Relaxed structures: Al2BP2As

Films of Al2BP2As with (100) faces were cut to different thicknesses. Each has the bulk's composition, and bare surfaces. Indices refer to the conventional cell of the ordered crystal (I-4m2). The in-plane lattice was held at the bulk's, and all atoms relaxed.

Al2BP2As (I-4m2), relaxed in r2SCAN+D4+SOC:
{"group": "I-4m2", "cell": {"a": 3.644, "c": 16.213}, "sites": [["Al", "4e", 0, 0, 0.344], ["As", "2d", 0, 0.5, 0.75], ["B", "2a", 0, 0, 0], ["P", "4f", 0, 0.5, 0.0662]]}

The (100) surface of Al2BP2As (I-4m2), 3.6 Å film, relaxed in r2SCAN:
12
Lattice="16.2546 0 0 0 3.6566 0 0 0 14.8184" pbc="T T F"
As 3.913 0 4.463
Al 2.865 1.828 5.523
Al 5.707 0 6.013
P 1.003 1.828 6.819
P 6.62 1.828 6.928
B 0.21 0 7.15
B 8.338 1.828 7.668
P 14.747 0 7.891
P 9.13 0 8
Al 13.834 1.828 8.806
Al 10.992 0 9.295
As 12.04 1.828 10.356

The (100) surface of Al2BP2As (I-4m2), 3.6 Å film, relaxed in PBEsol:
12
Lattice="16.269 0 0 0 3.6355 0 0 0 14.8184" pbc="T T F"
As 3.913 0 4.514
Al 2.9 1.818 5.645
Al 5.688 0 6.098
P 1.052 1.818 6.977
P 6.559 1.818 7.097
B 0.224 0 7.191
B 8.358 1.818 7.627
P 14.694 0 7.721
P 9.187 0 7.842
Al 13.823 1.818 8.721
Al 11.034 0 9.174
As 12.048 1.818 10.304

The (100) surface of Al2BP2As (I-4m2), 3.6 Å film, relaxed in r2SCAN+D4+SOC:
12
Lattice="16.2125 0 0 0 3.6446 0 0 0 14.8184" pbc="T T F"
As 3.912 0 4.475
Al 2.869 1.822 5.544
Al 5.685 0 6.046
P 1.022 1.822 6.86
P 6.567 1.822 7.001
B 0.21 0 7.15
B 8.316 1.822 7.668
P 14.674 0 7.817
P 9.128 0 7.959
Al 13.791 1.822 8.773
Al 10.975 0 9.274
As 12.018 1.822 10.343

The (100) surface of Al2BP2As (I-4m2), 5.5 Å film, relaxed in r2SCAN:
18
Lattice="16.2546 0 0 0 3.6566 0 0 0 16.6368" pbc="T T F"
As 4.153 0 6.087
P 9.026 0 6.36
P 15.274 0 6.468
Al 2.797 1.828 6.74
Al 13.935 1.828 6.804
B 8.231 1.828 6.987
Al 5.268 0 8.318
Al 10.367 0 8.318
B 16.15 0 8.318
P 1.036 1.828 8.318
P 6.813 1.828 8.318
As 12.014 1.828 8.318
B 8.231 1.828 9.65
Al 13.935 1.828 9.833
Al 2.797 1.828 9.897
P 15.274 0 10.169
P 9.026 0 10.276
As 4.153 0 10.55

The (100) surface of Al2BP2As (I-4m2), 5.5 Å film, relaxed in PBEsol:
18
Lattice="16.269 0 0 0 3.6355 0 0 0 16.6368" pbc="T T F"
As 4.174 0 6.072
P 9.014 0 6.353
P 15.318 0 6.469
Al 2.808 1.818 6.764
Al 13.958 1.818 6.829
B 8.24 1.818 7.004
Al 5.252 0 8.318
Al 10.339 0 8.318
B 16.168 0 8.318
P 1.02 1.818 8.318
P 6.813 1.818 8.318
As 12.007 1.818 8.318
B 8.24 1.818 9.633
Al 13.958 1.818 9.808
Al 2.808 1.818 9.873
P 15.318 0 10.168
P 9.014 0 10.284
As 4.174 0 10.565

The (100) surface of Al2BP2As (I-4m2), 5.5 Å film, relaxed in r2SCAN+D4+SOC:
18
Lattice="16.2125 0 0 0 3.6446 0 0 0 16.6368" pbc="T T F"
As 4.148 0 6.086
P 9.001 0 6.359
P 15.238 0 6.466
Al 2.789 1.822 6.739
Al 13.897 1.822 6.804
B 8.208 1.822 6.986
Al 5.251 0 8.318
Al 10.337 0 8.318
B 16.11 0 8.318
P 1.035 1.822 8.318
P 6.793 1.822 8.318
As 11.982 1.822 8.318
B 8.208 1.822 9.651
Al 13.897 1.822 9.833
Al 2.789 1.822 9.897
P 15.238 0 10.171
P 9.001 0 10.277
As 4.148 0 10.551

The (100) surface of Al2BP2As (I-4m2), 7.3 Å film, relaxed in r2SCAN:
24
Lattice="16.2546 0 0 0 3.6566 0 0 0 18.4552" pbc="T T F"
As 4.213 0 6.223
P 8.794 0 6.361
P 15.427 0 6.463
Al 14.113 1.828 6.804
Al 2.916 1.828 6.958
B 8.08 1.828 7.077
Al 10.492 0 7.994
As 12.049 1.828 8.006
B 0.002 0 8.303
Al 5.357 0 8.38
P 1.104 1.828 8.42
P 6.852 1.828 8.565
P 14.979 0 9.891
P 9.231 0 10.035
Al 13.484 1.828 10.075
B 8.129 1.828 10.152
As 3.922 0 10.449
Al 2.365 1.828 10.461
B 16.208 0 11.379
Al 11.043 0 11.497
Al 5.986 0 11.651
P 7.3 1.828 11.992
P 0.667 1.828 12.094
As 12.34 1.828 12.233

The (100) surface of Al2BP2As (I-4m2), 7.3 Å film, relaxed in PBEsol:
24
Lattice="16.269 0 0 0 3.6355 0 0 0 18.4552" pbc="T T F"
As 4.275 0 6.238
P 8.737 0 6.363
P 15.474 0 6.445
Al 14.149 1.818 6.847
Al 2.962 1.818 7.027
B 8.068 1.818 7.101
Al 10.449 0 7.977
As 12.035 1.818 7.976
B 0.011 0 8.282
Al 5.352 0 8.431
P 1.094 1.818 8.419
P 6.872 1.818 8.612
P 15.007 0 9.843
P 9.229 0 10.037
Al 13.487 1.818 10.024
B 8.146 1.818 10.173
As 3.9 0 10.479
Al 2.314 1.818 10.478
Al 11.097 0 11.428
B 16.203 0 11.354
Al 6.015 0 11.608
P 7.34 1.818 12.01
P 0.602 1.818 12.092
As 12.409 1.818 12.218

The (100) surface of Al2BP2As (I-4m2), 7.3 Å film, relaxed in r2SCAN+D4+SOC:
24
Lattice="16.2125 0 0 0 3.6446 0 0 0 18.4552" pbc="T T F"
As 4.21 0 6.226
P 8.761 0 6.363
P 15.398 0 6.461
Al 14.081 1.822 6.806
Al 2.911 1.822 6.964
B 8.052 1.822 7.081
Al 10.461 0 7.989
As 12.017 1.822 8.003
B 0.006 0 8.304
Al 5.338 0 8.387
P 1.104 1.822 8.425
P 6.831 1.822 8.572
P 14.937 0 9.883
P 9.21 0 10.03
Al 13.444 1.822 10.068
B 8.112 1.822 10.151
As 3.911 0 10.453
Al 2.355 1.822 10.466
B 16.158 0 11.374
Al 11.017 0 11.491
Al 5.975 0 11.649
P 7.291 1.822 11.994
P 0.655 1.822 12.093
As 12.316 1.822 12.229

The (100) surface of Al2BP2As (I-4m2), 9.1 Å film, relaxed in PBEsol:
30
Lattice="16.269 0 0 0 3.6355 0 0 0 20.2736" pbc="T T F"
As 4.168 0 6.029
P 8.998 0 6.33
P 15.364 0 6.604
Al 2.895 1.818 6.879
Al 14.037 1.818 6.943
B 8.297 1.818 7.047
Al 5.466 0 8.113
Al 10.434 0 8.185
As 12.031 1.818 8.205
P 1.053 1.818 8.329
B 16.241 0 8.411
P 6.945 1.818 8.422
As 4.113 0 10.137
P 9.091 0 10.137
P 15.173 0 10.137
Al 2.545 1.818 10.137
B 7.991 1.818 10.137
Al 13.601 1.818 10.137
B 16.241 0 11.863
P 1.053 1.818 11.944
P 6.945 1.818 11.852
Al 10.434 0 12.088
As 12.031 1.818 12.068
Al 5.466 0 12.161
B 8.297 1.818 13.226
Al 14.037 1.818 13.33
Al 2.895 1.818 13.395
P 15.364 0 13.67
P 8.998 0 13.944
As 4.168 0 14.244

The (100) surface of Al2BP2As (I-4m2), 9.1 Å film, relaxed in r2SCAN+D4+SOC:
30
Lattice="16.2125 0 0 0 3.6446 0 0 0 20.2736" pbc="T T F"
As 4.149 0 6.052
P 8.988 0 6.371
P 15.287 0 6.574
Al 2.869 1.822 6.828
Al 13.982 1.822 6.879
B 8.238 1.822 7.06
Al 5.427 0 8.143
Al 10.468 0 8.202
As 12.02 1.822 8.205
P 1.062 1.822 8.319
B 16.182 0 8.391
P 6.885 1.822 8.438
As 4.053 0 10.137
P 9.101 0 10.137
P 15.103 0 10.137
Al 2.528 1.822 10.137
B 7.986 1.822 10.137
Al 13.569 1.822 10.137
P 6.885 1.822 11.835
B 16.182 0 11.882
P 1.062 1.822 11.954
Al 5.427 0 12.131
Al 10.468 0 12.071
As 12.02 1.822 12.069
B 8.238 1.822 13.214
Al 2.869 1.822 13.446
Al 13.982 1.822 13.395
P 15.287 0 13.7
P 8.988 0 13.903
As 4.149 0 14.222
